Relaxed structures: CdZn2O3

One point defect at a time was put into CdZn2O3: Zn vacancy (site 1 of 2); O interstitial. The perfect cell has 24 atoms. Its lattice was held, and the atoms relaxed.

CdZn2O3 (P21), relaxed in r2SCAN (VASP):
{"group": "P2_1", "cell": {"a": 3.348, "b": 5.245, "c": 9.142, "beta": 100.55}, "sites": [["Cd", "2a", 0.2148, 0.015, 0.4288], ["O", "2a", 0.0955, 0.1249, 0.1939], ["O", "2a", 0.2094, 0.5864, 0.4194], ["O", "2a", 0.447, 0.1244, 0.8902], ["Zn", "2a", 0.1012, 0.5056, 0.2072], ["Zn", "2a", 0.4522, 0.5028, 0.901]]}

CdZn2O3 (P21), relaxed in PBEsol (VASP):
{"group": "P2_1", "cell": {"a": 3.336, "b": 5.267, "c": 9.098, "beta": 100.56}, "sites": [["Cd", "2a", 0.2146, 0.0129, 0.4299], ["O", "2a", 0.097, 0.1258, 0.1951], ["O", "2a", 0.2099, 0.59, 0.4192], ["O", "2a", 0.4457, 0.1249, 0.8908], ["Zn", "2a", 0.1031, 0.5042, 0.2069], ["Zn", "2a", 0.4507, 0.5013, 0.9]]}

CdZn2O3 (P21), relaxed in LDA (SIESTA):
{"group": "P2_1", "cell": {"a": 3.295, "b": 5.109, "c": 9.004, "beta": 100.54}, "sites": [["Cd", "2a", 0.2138, 0.0188, 0.4277], ["O", "2a", 0.0963, 0.1237, 0.1929], ["O", "2a", 0.2102, 0.5852, 0.4203], ["O", "2a", 0.4451, 0.1222, 0.8898], ["Zn", "2a", 0.1036, 0.507, 0.2076], ["Zn", "2a", 0.451, 0.5022, 0.9015]]}

A neutral Zn vacancy (site 1 of 2) in CdZn2O3 (P21), 24-atom cell, spin-polarized, relaxed in r2SCAN (VASP):
23
Lattice="3.3483 0 5.2448 3.3483 0 -5.2448 1.6742 8.9876 0" pbc="T T T"
O 3.349 1.716 -3.287
O 5.005 5.205 -3.103
Zn 5.032 0.866 -2.675
Cd 3.351 3.824 -2.702
Zn 5.024 7.114 -2.665
O 5.02 1.017 -0.667
O 1.675 1.188 -0.706
O 5.184 7.192 -0.728
O 3.362 3.783 -0.442
O 6.662 3.773 -0.425
Cd 1.67 5.127 -0.098
Cd 5.001 5.169 -0.051
Zn 3.349 1.861 -0.024
Zn 6.696 1.851 -0.03
Zn 6.7 8.141 -0.011
O 3.357 1.741 1.964
O 6.701 8.001 1.963
O 3.361 7.969 2.114
O 5.03 5.202 2.189
Zn 5.024 0.861 2.647
Cd 3.334 3.854 2.569
Zn 5.043 7.121 2.599
O 4.869 7.185 4.532

A neutral Zn vacancy (site 1 of 2) in CdZn2O3 (P21), 24-atom cell, spin-polarized, relaxed in PBEsol (VASP):
23
Lattice="3.3355 0 5.267 3.3355 0 -5.267 1.6678 8.944 0" pbc="T T T"
O 3.336 1.723 -3.308
O 4.991 5.177 -3.124
Zn 5.008 0.862 -2.676
Cd 3.341 3.815 -2.692
Zn 5.014 7.087 -2.669
O 5.001 1.004 -0.664
O 1.669 1.19 -0.729
O 5.147 7.145 -0.735
O 3.357 3.765 -0.451
O 6.638 3.757 -0.438
Cd 1.67 5.097 -0.082
Zn 3.327 1.845 -0.019
Zn 6.679 1.838 -0.027
Cd 4.988 5.148 -0.045
Zn 6.67 8.071 -0.019
O 3.337 1.746 1.966
O 6.671 7.962 1.963
O 3.346 7.942 2.118
O 5.016 5.176 2.179
Cd 3.329 3.845 2.596
Zn 5.007 7.092 2.625
Zn 5.002 0.863 2.655
O 4.856 7.126 4.552

A neutral Zn vacancy (site 1 of 2) in CdZn2O3 (P21), 24-atom cell, spin-polarized, relaxed in LDA (SIESTA):
23
Lattice="3.2949 0 5.1089 3.2949 0 -5.1089 1.6474 8.8518 0" pbc="T T T"
O 3.275 1.688 -3.177
O 4.925 5.114 -2.994
Zn 4.948 0.821 -2.649
Cd 3.292 3.76 -2.618
Zn 4.964 7.019 -2.623
O 4.943 1.008 -0.676
O 5.044 7.132 -0.705
O 1.65 1.101 -0.616
O 3.307 3.736 -0.383
O 6.561 3.732 -0.391
Cd 1.643 5.087 -0.102
Cd 4.926 5.13 -0.078
Zn 3.302 1.821 -0.016
Zn 6.587 1.822 -0.027
Zn 6.59 8.015 -0.038
O 3.323 1.703 1.941
O 3.306 7.843 1.938
O 6.591 7.868 1.898
O 4.951 5.118 2.139
Cd 3.287 3.785 2.49
Zn 4.936 7.025 2.516
Zn 4.945 0.811 2.629
O 4.844 7.115 4.429

A neutral O interstitial in CdZn2O3 (P21), 24-atom cell, relaxed in r2SCAN (VASP):
25
Lattice="3.3483 0 5.2448 3.3483 0 -5.2448 1.6742 8.9876 0" pbc="T T T"
O 3.359 1.745 -3.27
Zn 5.072 7.185 -2.855
Cd 3.239 3.868 -2.753
O 5.024 5.184 -2.809
Zn 5.057 0.985 -2.606
O 4.956 7.364 -0.848
O 1.671 1.068 -0.682
O 5.032 1.015 -0.639
O 3.372 3.736 -0.558
O 6.643 3.735 -0.437
Cd 4.99 5.23 -0.354
Zn 6.684 1.847 -0.002
Zn 3.378 1.895 -0.026
Zn 6.513 8.165 -0.034
Zn 3.525 8.278 0.036
O 2.151 6.918 0.128
Cd 1.684 4.773 0.23
O 5.033 5.253 1.88
O 6.663 8.043 1.921
O 3.372 1.826 1.961
O 3.451 8.135 1.999
Zn 5.045 7.092 2.476
Zn 5.02 0.911 2.589
Cd 3.48 3.92 2.609
O 4.408 6.917 4.34

A neutral O interstitial in CdZn2O3 (P21), 24-atom cell, relaxed in PBEsol (VASP):
25
Lattice="3.3355 0 5.267 3.3355 0 -5.267 1.6678 8.944 0" pbc="T T T"
O 3.338 1.751 -3.292
Zn 5.048 7.152 -2.87
O 5.009 5.159 -2.799
Cd 3.217 3.861 -2.75
Zn 5.032 0.993 -2.619
O 4.931 7.321 -0.863
O 5.004 1.019 -0.653
O 1.652 1.05 -0.687
O 3.37 3.71 -0.573
O 6.637 3.728 -0.448
Cd 4.979 5.2 -0.352
Zn 6.648 1.845 0
Zn 3.351 1.878 -0.018
Zn 6.481 8.127 -0.043
Zn 3.506 8.221 0.047
O 2.146 6.838 0.113
Cd 1.703 4.708 0.284
O 5.013 5.234 1.868
O 6.64 8.01 1.911
O 3.356 1.828 1.966
O 3.428 8.099 2.005
Zn 5.028 7.063 2.488
Zn 4.998 0.911 2.606
Cd 3.485 3.909 2.638
O 4.406 6.912 4.349

A neutral O interstitial in CdZn2O3 (P21), 24-atom cell, relaxed in LDA (SIESTA):
25
Lattice="3.2949 0 5.1089 3.2949 0 -5.1089 1.6474 8.8518 0" pbc="T T T"
O 3.215 1.722 -3.159
Cd 3.447 3.861 -2.802
Zn 4.814 7.063 -2.803
O 5.214 5.117 -2.729
Zn 4.902 0.97 -2.561
O 4.657 7.226 -0.836
O 1.607 1.082 -0.675
O 4.952 0.98 -0.622
O 3.701 3.643 -0.649
Cd 5.26 5.195 -0.336
O 6.897 3.735 -0.237
Zn 3.289 1.88 -0.076
Zn 6.537 1.858 0.014
Zn 6.18 8.071 -0.031
Zn 3.239 8.153 -0.011
O 1.816 6.852 0.134
Cd 2.172 4.738 0.217
O 3.231 1.825 1.889
O 5.066 5.146 1.859
O 6.361 7.908 1.892
O 3.232 8.005 1.915
Zn 4.759 6.941 2.426
Zn 4.853 0.888 2.497
Cd 3.655 3.78 2.681
O 4.028 6.707 4.238
